Relaxed structures: B6N5P

Biaxial strain was applied to B6N5P in the (001) plane. Positive strain is tensile. Indices refer to the conventional cell of the ordered crystal (Cm). On the hexagonal axes of the simpler crystal in which N and P aren't told apart, (001) is of the type {10-11}. The atoms and the rest of the lattice relaxed, so that the only stress is the imposed one.

B6N5P (Cm), -2.4% biaxial strain in the (001) plane, relaxed in PBE (VASP):
{"group": "Cm", "cell": {"a": 9.782, "b": 2.601, "c": 6.5, "beta": 105.86}, "sites": [["B", "2a", 0.0697, 0.5, 0.0953], ["B", "2a", 0.1118, 0.5, 0.7197], ["B", "2a", 0.2214, 0, 0.4519], ["B", "2a", 0.2646, 0, 0.0302], ["B", "2a", 0.3874, 0.5, 0.7794], ["B", "2a", 0.4455, 0.5, 0.4308], ["N", "2a", 0.0998, 0, 0.5794], ["N", "2a", 0.1577, 0, 0.1691], ["N", "2a", 0.2583, 0.5, 0.8894], ["N", "2a", 0.3145, 0.5, 0.5257], ["N", "2a", 0.487, 0, 0.841], ["P", "2a", 0.4323, 0, 0.2381]]}

B6N5P (Cm), -1.2% biaxial strain in the (001) plane, relaxed in PBE (VASP):
{"group": "Cm", "cell": {"a": 9.902, "b": 2.633, "c": 6.469, "beta": 106.01}, "sites": [["B", "2a", 0.0697, 0.5, 0.0958], ["B", "2a", 0.1121, 0.5, 0.7196], ["B", "2a", 0.2214, 0, 0.4505], ["B", "2a", 0.2645, 0, 0.0312], ["B", "2a", 0.3873, 0.5, 0.7791], ["B", "2a", 0.4456, 0.5, 0.4307], ["N", "2a", 0.1, 0, 0.5793], ["N", "2a", 0.1575, 0, 0.1698], ["N", "2a", 0.2581, 0.5, 0.8899], ["N", "2a", 0.3145, 0.5, 0.5252], ["N", "2a", 0.4869, 0, 0.8408], ["P", "2a", 0.4324, 0, 0.2382]]}

B6N5P (Cm), +1.2% biaxial strain in the (001) plane, relaxed in PBE (VASP):
{"group": "Cm", "cell": {"a": 10.143, "b": 2.697, "c": 6.416, "beta": 106.34}, "sites": [["B", "2a", 0.0693, 0.5, 0.0963], ["B", "2a", 0.1128, 0.5, 0.7195], ["B", "2a", 0.2214, 0, 0.4481], ["B", "2a", 0.2643, 0, 0.033], ["B", "2a", 0.3869, 0.5, 0.7783], ["B", "2a", 0.4461, 0.5, 0.4305], ["N", "2a", 0.1003, 0, 0.5793], ["N", "2a", 0.1572, 0, 0.1707], ["N", "2a", 0.2578, 0.5, 0.8909], ["N", "2a", 0.3146, 0.5, 0.5242], ["N", "2a", 0.4868, 0, 0.8405], ["P", "2a", 0.4326, 0, 0.2387]]}

B6N5P (Cm), +2.4% biaxial strain in the (001) plane, relaxed in PBE (VASP):
{"group": "Cm", "cell": {"a": 10.263, "b": 2.728, "c": 6.392, "beta": 106.52}, "sites": [["B", "2a", 0.069, 0.5, 0.0964], ["B", "2a", 0.1132, 0.5, 0.7196], ["B", "2a", 0.2213, 0, 0.4469], ["B", "2a", 0.2642, 0, 0.0339], ["B", "2a", 0.3867, 0.5, 0.7779], ["B", "2a", 0.4464, 0.5, 0.4304], ["N", "2a", 0.1005, 0, 0.5795], ["N", "2a", 0.157, 0, 0.171], ["N", "2a", 0.2575, 0.5, 0.8914], ["N", "2a", 0.3147, 0.5, 0.5238], ["N", "2a", 0.4868, 0, 0.8404], ["P", "2a", 0.4327, 0, 0.239]]}

B6N5P (Cm), +2.4% biaxial strain in the (001) plane, other dimensions held, relaxed in PBE (VASP):
{"group": "Cm", "cell": {"a": 10.263, "b": 2.728, "c": 6.454, "beta": 106.54}, "sites": [["B", "2a", 0.0689, 0.5, 0.0962], ["B", "2a", 0.1132, 0.5, 0.7197], ["B", "2a", 0.2216, 0, 0.4477], ["B", "2a", 0.2642, 0, 0.0336], ["B", "2a", 0.3868, 0.5, 0.7779], ["B", "2a", 0.4464, 0.5, 0.43], ["N", "2a", 0.1003, 0, 0.5796], ["N", "2a", 0.157, 0, 0.1704], ["N", "2a", 0.2574, 0.5, 0.8912], ["N", "2a", 0.3149, 0.5, 0.5242], ["N", "2a", 0.4867, 0, 0.8406], ["P", "2a", 0.4326, 0, 0.2389]]}
